Relaxed structures: In3GaGeTe5

In In3GaGeTe5, one Te atom in 15 (site 5 of 5) was replaced by P, As or Bi. All runs used one cell of 30 atoms, in which the atoms and the lattice relaxed.

In3GaGeTe5 (C2), relaxed in r2SCAN:
{"group": "C2", "cell": {"a": 7.481, "b": 21.644, "c": 4.322, "beta": 125.25}, "sites": [["Ga", "2a", 0, 0.4, 0], ["Ge", "2a", 0, 0.802, 0], ["In", "2a", 0, 0.2042, 0], ["In", "2a", 0, 0.5994, 0], ["In", "2a", 0, 0.9964, 0], ["Te", "2b", 0, 0.1003, 0.5], ["Te", "2b", 0, 0.3028, 0.5], ["Te", "2b", 0, 0.4977, 0.5], ["Te", "2b", 0, 0.7022, 0.5], ["Te", "2b", 0, 0.8949, 0.5]]}

In3GaGeTe5 (C2), relaxed in PBEsol:
{"group": "C2", "cell": {"a": 7.391, "b": 21.397, "c": 4.272, "beta": 125.25}, "sites": [["Ga", "2a", 0, 0.4001, 0], ["Ge", "2a", 0, 0.8012, 0], ["In", "2a", 0, 0.2041, 0], ["In", "2a", 0, 0.5993, 0], ["In", "2a", 0, 0.9964, 0], ["Te", "2b", 0, 0.1002, 0.5], ["Te", "2b", 0, 0.3042, 0.5], ["Te", "2b", 0, 0.4967, 0.5], ["Te", "2b", 0, 0.7031, 0.5], ["Te", "2b", 0, 0.8947, 0.5]]}

P substituting for Te (site 5 of 5) in In3GaGeTe5 (C2), 1 in 15, relaxed in r2SCAN:
30
Lattice="4.2756 6.1096 0 8.5578 -6.1146 0 2.1378 3.0548 -10.7104" pbc="T T T"
Te 6.408 0.001 -10.631
Te 10.694 -0.004 -10.638
In 6.416 3.053 -10.583
Te 6.423 6.105 -10.631
In 10.604 -3.059 -10.514
In 10.785 3.05 -10.514
Ga 8.562 -0.422 -8.567
Ga 12.826 0.414 -8.567
Ga 8.553 6.108 -8.556
Te 4.263 3.005 -8.449
Te 8.569 3.101 -8.449
P 12.832 3.051 -8.431
Ge 10.426 -3.06 -6.712
Ge 10.963 3.052 -6.712
Te 6.432 0.005 -6.511
Te 10.694 -0.004 -6.526
Ge 6.416 3.053 -6.476
Te 6.399 6.102 -6.511
In 4.278 -0.002 -4.354
In 8.562 0.02 -4.364
In 4.27 6.086 -4.364
Te 8.557 -3.059 -4.332
Te 4.296 3.045 -4.3
Te 8.535 3.061 -4.3
In 6.416 3.053 -2.168
In 6.406 -3.047 -2.135
Te 2.138 -0.006 -2.114
Te 6.417 0.003 -2.114
Te 10.694 -0.004 -2.131
In 2.15 3.044 -2.135

P substituting for Te (site 5 of 5) in In3GaGeTe5 (C2), 1 in 15, relaxed in PBEsol:
30
Lattice="4.2324 6.0196 0 8.4686 -6.0225 0 2.1162 3.0098 -10.5862" pbc="T T T"
Te 6.343 -0.003 -10.506
Te 10.584 -0.002 -10.497
In 6.35 3.009 -10.478
Te 6.357 6.02 -10.506
In 10.452 -3.012 -10.344
In 10.717 3.007 -10.344
Ga 8.461 -0.38 -8.467
Ga 12.707 0.375 -8.467
Ga 8.466 6.019 -8.463
Te 4.225 3.003 -8.353
Te 8.475 3.014 -8.353
P 12.7 3.007 -8.335
Ge 10.369 -3.015 -6.586
Ge 10.8 3.01 -6.586
Te 6.36 0.001 -6.455
Te 10.584 -0.002 -6.473
Te 6.34 6.016 -6.455
Ge 6.35 3.009 -6.385
Te 8.468 -3.012 -4.309
In 4.234 -0.001 -4.265
In 8.473 0.015 -4.309
Te 4.209 3.001 -4.329
Te 8.49 3.017 -4.329
In 4.227 6.003 -4.309
In 6.35 3.009 -2.183
In 6.342 -3.001 -2.11
Te 2.093 -0.005 -2.075
Te 6.374 0.003 -2.075
Te 10.584 -0.002 -2.097
In 2.126 2.999 -2.11

As substituting for Te (site 5 of 5) in In3GaGeTe5 (C2), 1 in 15, relaxed in r2SCAN:
30
Lattice="4.2917 6.0892 0 8.5935 -6.0965 0 2.1459 3.0446 -10.7366" pbc="T T T"
Te 6.432 0.001 -10.673
Te 10.738 -0.006 -10.674
Te 6.45 6.084 -10.673
In 10.653 -3.05 -10.552
In 6.441 3.042 -10.624
In 10.822 3.038 -10.552
Ga 8.59 -0.291 -8.59
Ga 12.885 0.279 -8.59
Ga 8.587 6.087 -8.579
Te 4.289 3.045 -8.479
Te 8.593 3.04 -8.479
As 12.884 3.038 -8.469
Ge 10.547 -3.047 -6.662
Ge 10.928 3.035 -6.662
Te 6.447 0 -6.512
Te 10.738 -0.006 -6.524
Ge 6.441 3.042 -6.495
Te 6.435 6.084 -6.512
In 4.295 -0.002 -4.355
In 8.592 0.012 -4.377
In 4.29 6.072 -4.377
Te 8.592 -3.051 -4.347
Te 4.305 3.034 -4.327
Te 8.577 3.05 -4.327
In 6.441 3.042 -2.182
In 6.434 -3.043 -2.145
Te 2.139 -0.007 -2.117
Te 6.451 0.002 -2.117
Te 10.738 -0.006 -2.145
In 2.156 3.038 -2.145

As substituting for Te (site 5 of 5) in In3GaGeTe5 (C2), 1 in 15, relaxed in PBEsol:
30
Lattice="4.2452 6.0114 0 8.5045 -6.0216 0 2.1226 3.0057 -10.6058" pbc="T T T"
Te 6.364 -0.004 -10.536
Te 10.625 -0.009 -10.526
In 6.372 3.002 -10.511
Te 6.381 6.009 -10.536
In 10.515 -3.015 -10.398
In 10.734 2.998 -10.398
Ga 8.49 -0.265 -8.487
Ga 12.76 0.248 -8.487
Ga 8.495 6.008 -8.482
Te 4.248 3.033 -8.374
Te 8.497 2.971 -8.374
As 12.747 2.997 -8.355
Ge 10.483 -3.015 -6.532
Te 6.372 -0.003 -6.456
Te 10.625 -0.009 -6.473
Ge 10.766 2.998 -6.532
Te 6.373 6.008 -6.456
Ge 6.372 3.002 -6.4
Te 8.502 -3.014 -4.314
In 4.25 -0.003 -4.274
In 8.501 0.004 -4.324
Te 4.226 2.996 -4.333
Te 8.518 3.008 -4.333
In 4.243 6 -4.324
In 6.372 3.002 -2.177
In 6.37 -3.006 -2.116
Te 2.097 -0.006 -2.082
Te 6.403 -0.001 -2.082
Te 10.625 -0.009 -2.118
In 2.129 2.999 -2.116

Bi substituting for Te (site 5 of 5) in In3GaGeTe5 (C2), 1 in 15, relaxed in r2SCAN:
30
Lattice="4.3345 6.0799 0 8.6917 -6.0962 0 2.1672 3.0399 -10.8216" pbc="T T T"
In 10.834 -3.058 -10.755
Te 6.505 0.005 -10.78
Te 10.855 -0.014 -10.77
In 6.509 3.034 -10.754
In 10.876 3.031 -10.755
Te 6.514 6.064 -10.78
Ga 8.665 -0.038 -8.679
Ga 4.354 6.107 -8.679
Ga 8.677 6.074 -8.65
Te 8.667 2.945 -8.545
Bi 13.022 3.026 -8.527
Te 4.352 3.124 -8.545
Te 10.855 -0.014 -6.558
Ge 10.862 -3.041 -6.524
Te 6.501 -0.011 -6.541
Ge 6.509 3.034 -6.539
Ge 10.848 3.014 -6.524
Te 6.517 6.08 -6.541
Te 8.688 -3.054 -4.378
In 4.342 -0.005 -4.407
In 8.684 -0.012 -4.435
Te 4.356 3.038 -4.353
Te 8.663 3.031 -4.353
In 4.334 6.081 -4.435
In 6.519 -3.058 -2.158
In 10.857 -3.049 -2.158
Te 10.855 -0.014 -2.213
In 6.509 3.034 -2.174
Te 2.143 -0.001 -2.14
Te 6.541 -0.009 -2.14

Bi substituting for Te (site 5 of 5) in In3GaGeTe5 (C2), 1 in 15, relaxed in PBEsol:
30
Lattice="4.2807 6.0194 0 8.5939 -6.0427 0 2.1403 3.0097 -10.675" pbc="T T T"
In 10.706 -3.036 -10.607
Te 6.427 0.001 -10.615
Te 10.729 -0.019 -10.602
In 6.432 3.002 -10.609
In 10.752 2.997 -10.607
Te 6.437 6.003 -10.615
Ga 8.568 -0.036 -8.559
Ga 4.296 6.04 -8.559
Ga 8.572 6.012 -8.54
Te 8.566 2.931 -8.425
Bi 12.869 2.99 -8.404
Te 4.298 3.073 -8.425
Te 6.421 -0.011 -6.482
Te 10.729 -0.019 -6.502
Te 6.443 6.015 -6.482
Ge 2.158 3.018 -6.409
Ge 6.432 3.002 -6.433
Ge 10.705 2.985 -6.409
In 8.582 -0.019 -4.377
In 12.876 -0.019 -4.377
Te 8.589 -3.029 -4.336
In 4.292 -0.008 -4.338
Te 4.297 3.007 -4.321
Te 8.567 2.997 -4.321
Te 10.729 -0.019 -2.187
In 6.448 -3.032 -2.123
In 10.729 -3.026 -2.123
Te 2.117 -0.002 -2.114
Te 6.466 -0.013 -2.114
In 6.432 3.002 -2.135
